Relaxed structures: In3Ga2AsSb4

In In3Ga2AsSb4, every Sb atom was replaced by P or Bi. Each began in the structure of In3Ga2AsSb4, and the atoms and the lattice relaxed within its symmetry.

In3Ga2AsSb4 (Imm2), relaxed in r2SCAN:
{"group": "Imm2", "cell": {"a": 4.45, "b": 4.451, "c": 31.562}, "sites": [["As", "2b", 0, 0.5, 0.3526], ["Ga", "2a", 0, 0, 0.0011], ["Ga", "2a", 0, 0, 0.5961], ["In", "2a", 0, 0, 0.1976], ["In", "2a", 0, 0, 0.3997], ["In", "2a", 0, 0, 0.8055], ["Sb", "2b", 0, 0.5, 0.1433], ["Sb", "2b", 0, 0.5, 0.5486], ["Sb", "2b", 0, 0.5, 0.7515], ["Sb", "2b", 0, 0.5, 0.954]]}

In3Ga2AsSb4 (Imm2), relaxed in PBEsol:
{"group": "Imm2", "cell": {"a": 4.433, "b": 4.433, "c": 31.386}, "sites": [["As", "2b", 0, 0.5, 0.3526], ["Ga", "2a", 0, 0, 0.0011], ["Ga", "2a", 0, 0, 0.5961], ["In", "2a", 0, 0, 0.1976], ["In", "2a", 0, 0, 0.3997], ["In", "2a", 0, 0, 0.8055], ["Sb", "2b", 0, 0.5, 0.1434], ["Sb", "2b", 0, 0.5, 0.5486], ["Sb", "2b", 0, 0.5, 0.7515], ["Sb", "2b", 0, 0.5, 0.954]]}

In3Ga2AsP4 (Imm2), relaxed in r2SCAN:
{"group": "Imm2", "cell": {"a": 4.065, "b": 4.065, "c": 28.997}, "sites": [["As", "2a", 0, 0, 0.1469], ["Ga", "2b", 0, 0.5, 0.4045], ["Ga", "2b", 0, 0.5, 0.9941], ["In", "2b", 0, 0.5, 0.2027], ["In", "2b", 0, 0.5, 0.5912], ["In", "2b", 0, 0.5, 0.8075], ["P", "2a", 0, 0, 0.3602], ["P", "2a", 0, 0, 0.5385], ["P", "2a", 0, 0, 0.7551], ["P", "2a", 0, 0, 0.9493]]}

In3Ga2AsP4 (Imm2), relaxed in PBEsol:
{"group": "Imm2", "cell": {"a": 4.052, "b": 4.053, "c": 28.853}, "sites": [["As", "2a", 0, 0, 0.147], ["Ga", "2b", 0, 0.5, 0.4045], ["Ga", "2b", 0, 0.5, 0.9941], ["In", "2b", 0, 0.5, 0.2028], ["In", "2b", 0, 0.5, 0.5912], ["In", "2b", 0, 0.5, 0.8075], ["P", "2a", 0, 0, 0.3601], ["P", "2a", 0, 0, 0.5385], ["P", "2a", 0, 0, 0.7551], ["P", "2a", 0, 0, 0.9493]]}

In3Ga2AsBi4 (Imm2), relaxed in PBEsol:
{"group": "Imm2", "cell": {"a": 4.545, "b": 4.552, "c": 32.277}, "sites": [["As", "2b", 0, 0.5, 0.1475], ["Bi", "2b", 0, 0.5, 0.3559], ["Bi", "2b", 0, 0.5, 0.548], ["Bi", "2b", 0, 0.5, 0.7468], ["Bi", "2b", 0, 0.5, 0.9521], ["Ga", "2a", 0, 0, 0.0003], ["Ga", "2a", 0, 0, 0.4038], ["In", "2a", 0, 0, 0.1921], ["In", "2a", 0, 0, 0.6028], ["In", "2a", 0, 0, 0.8008]]}

In3Ga2AsBi4 (Imm2), held on the lattice of In3Ga2AsSb4, relaxed in r2SCAN:
{"group": "Imm2", "cell": {"a": 4.454, "b": 4.454, "c": 31.527}, "sites": [["As", "2b", 0, 0.5, 0.3526], ["Bi", "2b", 0, 0.5, 0.1438], ["Bi", "2b", 0, 0.5, 0.548], ["Bi", "2b", 0, 0.5, 0.7532], ["Bi", "2b", 0, 0.5, 0.9523], ["Ga", "2a", 0, 0, 0.5961], ["Ga", "2a", 0, 0, 0.9998], ["In", "2a", 0, 0, 0.1989], ["In", "2a", 0, 0, 0.3973], ["In", "2a", 0, 0, 0.8079]]}

In3Ga2AsBi4 (Imm2), held on the lattice of In3Ga2AsSb4, relaxed in PBEsol:
{"group": "Imm2", "cell": {"a": 4.437, "b": 4.438, "c": 31.33}, "sites": [["As", "2b", 0, 0.5, 0.3527], ["Bi", "2b", 0, 0.5, 0.1438], ["Bi", "2b", 0, 0.5, 0.5479], ["Bi", "2b", 0, 0.5, 0.7533], ["Bi", "2b", 0, 0.5, 0.9522], ["Ga", "2a", 0, 0, 0.5961], ["Ga", "2a", 0, 0, 0.9998], ["In", "2a", 0, 0, 0.1989], ["In", "2a", 0, 0, 0.3972], ["In", "2a", 0, 0, 0.8081]]}
